Magnetic moments of Ni3GaSn (R-3m)

The starting structure is that of Fe3Sn2 (R-3m), with Fe replaced by Ni, and the Sn on one of its sites replaced by Ga.

VASP relaxed the atoms and the lattice in PBE, with PBE PAW potentials (Ni_pv, Ga_d, Sn_d), a 520 eV cutoff, Gaussian smearing of 0.1 eV and 6×6×6 k-points along the computed cell's own vectors. The spins are collinear and spin–orbit coupling is left out, so no moment has an orbital part. An atom's moment is the part within a sphere round it, so the atoms' moments needn't add up to the cell's.

Computing times, on virtual CPUs of a shared Intel Xeon server
Method | k-points | Work | Runs | Total CPU time
PBE (VASP) | 6×6×6 | 1 cell of 10 atoms, relaxed | 6 | 5.4 h
A total includes any relaxation, mostly from another method's geometry, and further runs for band edges, spin states, other properties or references, whose cells and meshes can differ.

The PBE formation energy is against the pure elements, each relaxed by the same method, and has no fitted corrections. In a test on known compounds, such values lay typically 0.05 eV per atom from measured enthalpies, and over 0.18 in one case of ten. It doesn't show whether the crystal is stable against other compounds.

The crystal is trigonal, R-3m (No. 166, hexagonal axes), with a = 5.171 Å, c = 18.651 Å. These and the sites are of the conventional cell, and the computed one has 10 atoms.

Element | Site | Position | Spin moment in PBE (μB)
Ni | 18h | 0.0072, 0.5036, 0.1049 | 0.00
Ga | 6c | 0, 0, 0.3314 | 0.00
Sn | 6c | 0, 0, 0.1087 | 0.00

Property | Method and value
Net spin moment of the 10-atom cell | PBE gives 0.00 μB
Formation energy | PBE gives −0.295 eV/atom
Volume | PBE gives 14.40 Å³ per atom

In PBE the state given has no atom with a moment of 0.1 μB or more, and no gap or one of under 0.1 eV. Its spins started with sizes of 1.5 μB on Ni. The crystal was first relaxed from a start with parallel spins, and two other patterns of signs were then tried at that geometry. Both ended with much the same moments as the first. An order that wasn't tried may lie lower. The relaxation kept the symmetry of the atoms and their starting spins. Any distortions of under 0.02 Å were then averaged out.